Relaxed structures: Hf2Ti2BiSb

In Hf2Ti2BiSb, every Hf atom was replaced by Sc, Nb or Ta. Each began in the structure of Hf2Ti2BiSb, and the atoms and the lattice relaxed within its symmetry.

Hf2Ti2BiSb (I4mm), relaxed in r2SCAN (VASP):
{"group": "I4mm", "cell": {"a": 3.987, "c": 15.623}, "sites": [["Bi", "2a", 0, 0, 0.1917], ["Hf", "2a", 0, 0, 0.6405], ["Hf", "2a", 0, 0, 0], ["Sb", "2a", 0, 0, 0.4549], ["Ti", "4b", 0, 0.5, 0.3266]]}

Hf2Ti2BiSb (I4mm), relaxed in N12 (VASP):
{"group": "I4mm", "cell": {"a": 3.926, "c": 15.558}, "sites": [["Bi", "2a", 0, 0, 0.1926], ["Hf", "2a", 0, 0, 0.0015], ["Hf", "2a", 0, 0, 0.6385], ["Sb", "2a", 0, 0, 0.4539], ["Ti", "4b", 0, 0.5, 0.3269]]}

Sc2Ti2BiSb (I4mm), relaxed in r2SCAN (VASP):
{"group": "I4mm", "cell": {"a": 4.079, "c": 15.566}, "sites": [["Bi", "2a", 0, 0, 0.1886], ["Sb", "2a", 0, 0, 0.4573], ["Sc", "2a", 0, 0, 0.6479], ["Sc", "2a", 0, 0, 0.9936], ["Ti", "4b", 0, 0.5, 0.3264]]}

Nb2Ti2BiSb (I4mm), unstable to distortion according to a learned potential, relaxed in r2SCAN (VASP):
{"group": "I4mm", "cell": {"a": 4.29, "c": 13.488}, "sites": [["Bi", "2a", 0, 0, 0.1753], ["Nb", "2a", 0, 0, 0.689], ["Nb", "2a", 0, 0, 0.9574], ["Sb", "2a", 0, 0, 0.4687], ["Ti", "4b", 0, 0.5, 0.325]]}

Nb2Ti2BiSb (I4mm), unstable to distortion according to a learned potential, relaxed in PBEsol (GPAW):
{"group": "I4mm", "cell": {"a": 4.156, "c": 13.686}, "sites": [["Bi", "2a", 0, 0, 0.1763], ["Nb", "2a", 0, 0, 0.6793], ["Nb", "2a", 0, 0, 0.9659], ["Sb", "2a", 0, 0, 0.4683], ["Ti", "4b", 0, 0.5, 0.3252]]}

Ta2Ti2BiSb (I4mm), relaxed in PBEsol (GPAW):
{"group": "I4mm", "cell": {"a": 4.275, "c": 13.225}, "sites": [["Bi", "2a", 0, 0, 0.1729], ["Sb", "2a", 0, 0, 0.4712], ["Ta", "2a", 0, 0, 0.6924], ["Ta", "2a", 0, 0, 0.9538], ["Ti", "4b", 0, 0.5, 0.325]]}

Ta2Ti2BiSb (I4mm), relaxed in N12 (VASP) (doubtful: it relaxed to a cell whose proportions differ from the given one's by over 8%):
{"group": "I4mm", "cell": {"a": 4.043, "c": 14.063}, "sites": [["Bi", "2a", 0, 0, 0.1807], ["Sb", "2a", 0, 0, 0.4649], ["Ta", "2a", 0, 0, 0.6643], ["Ta", "2a", 0, 0, 0.9776], ["Ti", "4b", 0, 0.5, 0.3264]]}

Nb2Ti2BiSb (I4mm), held on the lattice of Hf2Ti2BiSb, relaxed in r2SCAN (VASP):
{"group": "I4mm", "cell": {"a": 3.987, "c": 15.622}, "sites": [["Bi", "2a", 0, 0, 0.1879], ["Nb", "2a", 0, 0, 0.6414], ["Nb", "2a", 0, 0, 0.9955], ["Sb", "2a", 0, 0, 0.4594], ["Ti", "4b", 0, 0.5, 0.3281]]}

Nb2Ti2BiSb (I4mm), held on the lattice of Hf2Ti2BiSb, relaxed in PBEsol (GPAW):
{"group": "I4mm", "cell": {"a": 3.953, "c": 15.504}, "sites": [["Bi", "2a", 0, 0, 0.1879], ["Nb", "2a", 0, 0, 0.6414], ["Nb", "2a", 0, 0, 0.9952], ["Sb", "2a", 0, 0, 0.4593], ["Ti", "4b", 0, 0.5, 0.3282]]}
